Crystal record: Pb5Se2I6 (C2/m)

Pb5Se2I6 was derived from Pb5S2I6 (C2/m) by replacing S by Se.

Method
We optimised the atoms and lattice with plane-wave r2SCAN+rVV10 in VASP, keeping the symmetry. We then ran the hybrid HSE06 (VASP) on the result. For comparison we relaxed it with rev-vdW-DF2 (Quantum ESPRESSO).

Computing times, on virtual CPUs of a shared Intel Xeon server
Method | k-points | One run
r2SCAN+rVV10 (VASP) | 6×6×2 | not given
rev-vdW-DF2 (Quantum ESPRESSO) | 6×6×2 | 6.1 min on 8 CPUs
SCAN (VASP) | 6×6×2 | not given
HSE06 (VASP) | 4×4×1 | not given
One run is the wall time to compute the 13-atom cell from scratch, at fixed geometry with those k-points, plus any analysis of its bands, orbitals and charges, which differs between methods.

Spin-orbit coupling is left out of the properties listed below, though the crystal holds I and Pb. The formation energy's elemental references include the I2 molecule.

Structure
The crystal is monoclinic (C2/m). Its primitive cell in POSCAR format:
Pb5Se2I6
1.0
7.2315 -2.2357 -0.0431
7.2315 2.2357 -0.0431
-2.1405 0 14.9149
Se I Pb
2 6 5
Direct
0.2848 0.2848 0.5997
0.7152 0.7152 0.4003
0.1227 0.1227 0.1969
0.8773 0.8773 0.8031
0.3654 0.3654 0.0652
0.6346 0.6346 0.9348
0.4268 0.4268 0.3507
0.5732 0.5732 0.6493
0 0 0
0.1222 0.1222 0.4691
0.8778 0.8778 0.5309
0.2138 0.2138 0.7668
0.7862 0.7862 0.2332

Properties
Property | r2SCAN+rVV10 | HSE06 | rev-vdW-DF2
Band gap (eV) | 1.89 | 2.21 | 1.54
Formation energy (eV/atom) | −0.881 | n/a | −0.789
Volume per atom (Å³) | 37.07 | n/a | 37.22
Harmonic-mean electron mass (m_e) | 0.448 | n/a | 0.461
Harmonic-mean hole mass (m_e) | 1.51 | n/a | 1.43

In r2SCAN+rVV10 the gap is indirect; the valence edge is mainly Se p; the conduction edge is mainly Pb p.